Orthorhombic CuGaSSe from first principles

CuGaSSe was modelled from CuGaSSe (I212121; itself made from CuGaSe2 by substitution) by rearranging the Cu and Ga atoms into a pattern of space group Aem2.

GPAW relaxed the cell in PBE, with GPAW's PBE PAW data sets, plane waves to 550 eV, Gaussian smearing of 0.1 eV. A copy was also relaxed with the machine-learned potential PET-OMAD-S.

Computing times, on virtual CPUs of a shared server
Method | k-points | One run
PBE (GPAW) | 5×5×4 | 4.9 min on 8 CPUs
PET-OMAD-S | n/a | under 1 s on 1 CPU
One run is the wall time to compute the 16-atom cell from scratch, at fixed geometry with those k-points, plus any analysis of its bands, orbitals and charges, which differs between methods.

The density of states is a broadened average over interpolated bands, and can be 20% or more from the value at the Fermi level itself. The formation energy's elemental references include the S8 molecule.

Method | Formation energy (eV/atom) | Volume per atom (Å³) | Bulk modulus (GPa) | Density of states within 0.4 eV of E_F (states/eV per atom)
PBE | −0.497 | 21.21 | n/a | 0.06
PET-OMAD-S | −0.497 | 19.91 | 72 | n/a

It has no band gap in PBE.

At 0 K, PET-OMAD-S finds no imaginary vibration in a supercell of 64 atoms. In PBE another ordering, of space group I212121, lies 32 meV/atom lower.

data_CuGaSSe
_symmetry_space_group_name_H-M 'Aem2'
_symmetry_Int_Tables_number 39
_cell_length_a 7.816
_cell_length_b 7.864
_cell_length_c 11.043
_cell_angle_alpha 90
_cell_angle_beta 90
_cell_angle_gamma 90
loop_
_atom_site_label
_atom_site_fract_x
_atom_site_fract_y
_atom_site_fract_z
S1 0.4991 0.25 0.3725
S2 0.0005 0.25 0.8753
Cu1 0.2495 0.25 0.9849
Cu2 0 0 0.2713
Ga1 0.5 0 0.2425
Ga2 0.2377 0.25 0.4961
Se1 0.2388 0.0067 0.1241